Relaxed structures: CoNi3

In CoNi3, a fraction x of the Co atoms was replaced by Fe. Every composition used one cell of 16 atoms with 4 of these sites, and the atoms and the lattice relaxed.

FeCo3Ni12 (Amm2), spin-polarized, relaxed in PBEsol:
{"group": "Amm2", "cell": {"a": 4.903, "b": 4.903, "c": 13.913}, "sites": [["Co", "2a", 0, 0, 0.3742], ["Co", "2b", 0.5, 0, 0.1263], ["Co", "2b", 0.5, 0, 0.873], ["Fe", "2a", 0, 0, 0.6262], ["Ni", "2a", 0, 0, 0.1237], ["Ni", "2a", 0, 0, 0.8759], ["Ni", "2b", 0.5, 0, 0.3772], ["Ni", "2b", 0.5, 0, 0.6237], ["Ni", "8f", 0.2505, 0.2492, 0.9997], ["Ni", "8f", 0.2509, 0.2489, 0.2502]]}

Fe3CoNi12 (Amm2), spin-polarized, relaxed in PBEsol:
{"group": "Amm2", "cell": {"a": 4.926, "b": 4.926, "c": 13.922}, "sites": [["Co", "2a", 0, 0, 0.6266], ["Fe", "2a", 0, 0, 0.3733], ["Fe", "2b", 0.5, 0, 0.1265], ["Fe", "2b", 0.5, 0, 0.8742], ["Ni", "2a", 0, 0, 0.1234], ["Ni", "2a", 0, 0, 0.8771], ["Ni", "2b", 0.5, 0, 0.3755], ["Ni", "2b", 0.5, 0, 0.6233], ["Ni", "8f", 0.2485, 0.2482, 0.7497], ["Ni", "8f", 0.2494, 0.2491, 0.5003]]}

FeNi3 (Fmmm), spin-polarized, relaxed in r2SCAN:
{"group": "Fmmm", "cell": {"a": 4.968, "b": 4.97, "c": 14.047}, "sites": [["Fe", "8i", 0, 0, 0.3738], ["Ni", "8e", 0.25, 0.25, 0], ["Ni", "8f", 0.25, 0.25, 0.25], ["Ni", "8i", 0, 0, 0.1238]]}

FeNi3 (started in Fmmm), spin-polarized, relaxed in PBEsol:
{"group": "I4/mmm", "cell": {"a": 3.49, "c": 13.931}, "sites": [["Fe", "4e", 0, 0, 0.3736], ["Ni", "4c", 0, 0.5, 0], ["Ni", "4d", 0, 0.5, 0.25], ["Ni", "4e", 0, 0, 0.1235]]}
